Relaxed structures: LaNiO2

A uniaxial stress strained LaNiO2 along [001]. Positive strain is tensile. The atoms and the rest of the lattice relaxed, so that the only stress is the imposed one.

LaNiO2 (P4/mmm), spin-polarized, relaxed in r2SCAN (our DFT code):
{"group": "P4/mmm", "cell": {"a": 3.947, "c": 3.375}, "sites": [["La", "1a", 0, 0, 0], ["Ni", "1d", 0.5, 0.5, 0.5], ["O", "2e", 0, 0.5, 0.5]]}

LaNiO2 (P4/mmm), spin-polarized, relaxed in optPBE-vdW (VASP) (doubtful):
{"group": "P4/mmm", "cell": {"a": 3.961, "c": 3.399}, "sites": [["La", "1a", 0, 0, 0], ["Ni", "1d", 0.5, 0.5, 0.5], ["O", "2e", 0, 0.5, 0.5]]}

LaNiO2 (P4/mmm), spin-polarized, relaxed in HSE06 (our DFT code):
{"group": "P4/mmm", "cell": {"a": 3.974, "c": 3.332}, "sites": [["La", "1a", 0, 0, 0], ["Ni", "1d", 0.5, 0.5, 0.5], ["O", "2e", 0, 0.5, 0.5]]}

LaNiO2 (P4/mmm), spin-polarized, relaxed in HISS (our DFT code):
{"group": "P4/mmm", "cell": {"a": 3.981, "c": 3.315}, "sites": [["La", "1a", 0, 0, 0], ["Ni", "1d", 0.5, 0.5, 0.5], ["O", "2e", 0, 0.5, 0.5]]}

LaNiO2 (P4/mmm), +0.8% uniaxial strain along [001], spin-polarized, relaxed in r2SCAN (our DFT code):
{"group": "P4/mmm", "cell": {"a": 3.941, "c": 3.402}, "sites": [["La", "1a", 0, 0, 0], ["Ni", "1d", 0.5, 0.5, 0.5], ["O", "2e", 0, 0.5, 0.5]]}

LaNiO2 (P4/mmm), +0.8% uniaxial strain along [001], spin-polarized, relaxed in PBEsol (our DFT code) (doubtful):
{"group": "P4/mmm", "cell": {"a": 3.876, "c": 3.384}, "sites": [["La", "1a", 0, 0, 0], ["Ni", "1d", 0.5, 0.5, 0.5], ["O", "2e", 0, 0.5, 0.5]]}

LaNiO2 (P4/mmm), +0.8% uniaxial strain along [001], spin-polarized, relaxed in optPBE-vdW (VASP) (doubtful):
{"group": "P4/mmm", "cell": {"a": 3.956, "c": 3.426}, "sites": [["La", "1a", 0, 0, 0], ["Ni", "1d", 0.5, 0.5, 0.5], ["O", "2e", 0, 0.5, 0.5]]}

LaNiO2 (P4/mmm), +0.8% uniaxial strain along [001], spin-polarized, relaxed in HSE06 (our DFT code):
{"group": "P4/mmm", "cell": {"a": 3.969, "c": 3.359}, "sites": [["La", "1a", 0, 0, 0], ["Ni", "1d", 0.5, 0.5, 0.5], ["O", "2e", 0, 0.5, 0.5]]}

LaNiO2 (P4/mmm), +0.8% uniaxial strain along [001], spin-polarized, relaxed in HISS (our DFT code):
{"group": "P4/mmm", "cell": {"a": 3.977, "c": 3.341}, "sites": [["La", "1a", 0, 0, 0], ["Ni", "1d", 0.5, 0.5, 0.5], ["O", "2e", 0, 0.5, 0.5]]}

LaNiO2 (P4/mmm), +1.6% uniaxial strain along [001], spin-polarized, relaxed in r2SCAN (our DFT code):
{"group": "P4/mmm", "cell": {"a": 3.935, "c": 3.429}, "sites": [["La", "1a", 0, 0, 0], ["Ni", "1d", 0.5, 0.5, 0.5], ["O", "2e", 0, 0.5, 0.5]]}

LaNiO2 (P4/mmm), +1.6% uniaxial strain along [001], spin-polarized, relaxed in PBEsol (our DFT code) (doubtful):
{"group": "P4/mmm", "cell": {"a": 3.871, "c": 3.411}, "sites": [["La", "1a", 0, 0, 0], ["Ni", "1d", 0.5, 0.5, 0.5], ["O", "2e", 0, 0.5, 0.5]]}

LaNiO2 (P4/mmm), +1.6% uniaxial strain along [001], spin-polarized, relaxed in optPBE-vdW (VASP) (doubtful):
{"group": "P4/mmm", "cell": {"a": 3.951, "c": 3.453}, "sites": [["La", "1a", 0, 0, 0], ["Ni", "1d", 0.5, 0.5, 0.5], ["O", "2e", 0, 0.5, 0.5]]}

LaNiO2 (P4/mmm), +1.6% uniaxial strain along [001], spin-polarized, relaxed in HSE06 (our DFT code):
{"group": "P4/mmm", "cell": {"a": 3.965, "c": 3.385}, "sites": [["La", "1a", 0, 0, 0], ["Ni", "1d", 0.5, 0.5, 0.5], ["O", "2e", 0, 0.5, 0.5]]}

LaNiO2 (P4/mmm), +1.6% uniaxial strain along [001], spin-polarized, relaxed in HISS (our DFT code):
{"group": "P4/mmm", "cell": {"a": 3.972, "c": 3.368}, "sites": [["La", "1a", 0, 0, 0], ["Ni", "1d", 0.5, 0.5, 0.5], ["O", "2e", 0, 0.5, 0.5]]}

LaNiO2 (P4/mmm), +2.4% uniaxial strain along [001], spin-polarized, relaxed in r2SCAN (our DFT code):
{"group": "P4/mmm", "cell": {"a": 3.928, "c": 3.456}, "sites": [["La", "1a", 0, 0, 0], ["Ni", "1d", 0.5, 0.5, 0.5], ["O", "2e", 0, 0.5, 0.5]]}

LaNiO2 (P4/mmm), +2.4% uniaxial strain along [001], spin-polarized, relaxed in PBEsol (our DFT code) (doubtful):
{"group": "P4/mmm", "cell": {"a": 3.866, "c": 3.437}, "sites": [["La", "1a", 0, 0, 0], ["Ni", "1d", 0.5, 0.5, 0.5], ["O", "2e", 0, 0.5, 0.5]]}

LaNiO2 (P4/mmm), +2.4% uniaxial strain along [001], spin-polarized, relaxed in optPBE-vdW (VASP) (doubtful):
{"group": "P4/mmm", "cell": {"a": 3.946, "c": 3.48}, "sites": [["La", "1a", 0, 0, 0], ["Ni", "1d", 0.5, 0.5, 0.5], ["O", "2e", 0, 0.5, 0.5]]}

LaNiO2 (P4/mmm), +2.4% uniaxial strain along [001], spin-polarized, relaxed in HSE06 (our DFT code):
{"group": "P4/mmm", "cell": {"a": 3.959, "c": 3.412}, "sites": [["La", "1a", 0, 0, 0], ["Ni", "1d", 0.5, 0.5, 0.5], ["O", "2e", 0, 0.5, 0.5]]}

LaNiO2 (P4/mmm), +2.4% uniaxial strain along [001], spin-polarized, relaxed in HISS (our DFT code):
{"group": "P4/mmm", "cell": {"a": 3.968, "c": 3.394}, "sites": [["La", "1a", 0, 0, 0], ["Ni", "1d", 0.5, 0.5, 0.5], ["O", "2e", 0, 0.5, 0.5]]}

LaNiO2 (P4/mmm), +2.4% uniaxial strain along [001], other dimensions held, spin-polarized, relaxed in r2SCAN (our DFT code):
{"group": "P4/mmm", "cell": {"a": 3.947, "c": 3.456}, "sites": [["La", "1a", 0, 0, 0], ["Ni", "1d", 0.5, 0.5, 0.5], ["O", "2e", 0, 0.5, 0.5]]}

LaNiO2 (P4/mmm), +2.4% uniaxial strain along [001], other dimensions held, spin-polarized, relaxed in PBEsol (our DFT code) (doubtful):
{"group": "P4/mmm", "cell": {"a": 3.882, "c": 3.437}, "sites": [["La", "1a", 0, 0, 0], ["Ni", "1d", 0.5, 0.5, 0.5], ["O", "2e", 0, 0.5, 0.5]]}

LaNiO2 (P4/mmm), +2.4% uniaxial strain along [001], other dimensions held, spin-polarized, relaxed in optPBE-vdW (VASP) (doubtful):
{"group": "P4/mmm", "cell": {"a": 3.961, "c": 3.48}, "sites": [["La", "1a", 0, 0, 0], ["Ni", "1d", 0.5, 0.5, 0.5], ["O", "2e", 0, 0.5, 0.5]]}

LaNiO2 (P4/mmm), +2.4% uniaxial strain along [001], other dimensions held, spin-polarized, relaxed in HSE06 (our DFT code):
{"group": "P4/mmm", "cell": {"a": 3.974, "c": 3.412}, "sites": [["La", "1a", 0, 0, 0], ["Ni", "1d", 0.5, 0.5, 0.5], ["O", "2e", 0, 0.5, 0.5]]}

LaNiO2 (P4/mmm), +2.4% uniaxial strain along [001], other dimensions held, spin-polarized, relaxed in HISS (our DFT code):
{"group": "P4/mmm", "cell": {"a": 3.981, "c": 3.394}, "sites": [["La", "1a", 0, 0, 0], ["Ni", "1d", 0.5, 0.5, 0.5], ["O", "2e", 0, 0.5, 0.5]]}
